Relaxed structures: MnNi3

In MnNi3, every Ni atom was replaced by Co, Zn, Pd or Pt. Each began in the structure of MnNi3, and the atoms and the lattice relaxed within its symmetry.

MnZn3 (Pm-3m), held on the lattice of MnNi3, spin-polarized, relaxed in PBEsol (Quantum ESPRESSO):
{"group": "Pm-3m", "cell": {"a": 3.505}, "sites": [["Mn", "1a", 0, 0, 0], ["Zn", "3c", 0, 0.5, 0.5]]}
